Crystal record: LiAlCo4Se8 (F-43m)

This crystal was modelled from LiInCo4Se8 (F-43m; itself made from NiCo2S4 by substitution) by replacing In by Al.

PBEsol: plane-wave DFT (our DFT code), gave the structure
HSE06: hybrid DFT (our DFT code), at the PBEsol geometry
RPBE+U: plane-wave DFT (VASP; U = 3.32 eV on Co d), relaxed for itself
PET-OMat-S: machine-learned potential, relaxed for itself

Computing times, on virtual CPUs of a shared Intel Xeon (Granite Rapids) server
Method | k-points | One run
PBEsol (our DFT code) | 4×4×4 | 65 s on 1 CPU
RPBE+U (VASP) | 4×4×4 | not given
r2SCAN (our DFT code) | 4×4×4 | 42 s on 1 CPU
HSE06 (our DFT code) | 3×3×3 | 2.7 min on 2 CPUs
PET-OMat-S | n/a | under 1 s on 1 CPU
One run is the wall time to compute the 14-atom cell from scratch, at fixed geometry with those k-points, plus any analysis of its bands, orbitals and charges, which differs between methods.

The HSE06 k-mesh misses a band edge, which was reached by a step of 0.41 eV along the PBEsol bands. The properties listed below are for a state with no moment on Co.

Property | Method and value
Band gap (eV) | PBEsol gives 0.27, HSE06 gives 1.19, RPBE+U gives 0.54
Formation energy (eV/atom) | PBEsol gives −0.492, PET-OMat-S gives −0.471
Volume per atom (Å³) | PBEsol gives 18.18, RPBE+U gives 19.74, PET-OMat-S gives 19.01
Bulk modulus (GPa) | PBEsol gives 84, PET-OMat-S gives 71
Shear modulus (GPa) | PBEsol gives 36, PET-OMat-S gives 26
Debye temperature from elasticity (K) | PBEsol gives 313, PET-OMat-S gives 271
Highest TO phonon at Γ (cm⁻¹) | PBEsol gives 364, PET-OMat-S gives 326

At 0 K, PBEsol finds no imaginary vibration at the zone centre.

Cubic, F-43m (No. 216), with a = 10.060 Å
Li 4c (1/4, 1/4, 1/4)
Co 16e (0.1219, 0.1219, 0.6219)
Se 16e (0.1078, 0.1078, 0.3922), 16e (0.1395, 0.1395, 0.8605)
Al 4a (0, 0, 0)

Li has 4 Se at 2.48 Å; Al has 4 Se at 2.43 Å; Co has 6 Se at 2.32 to 2.41 Å.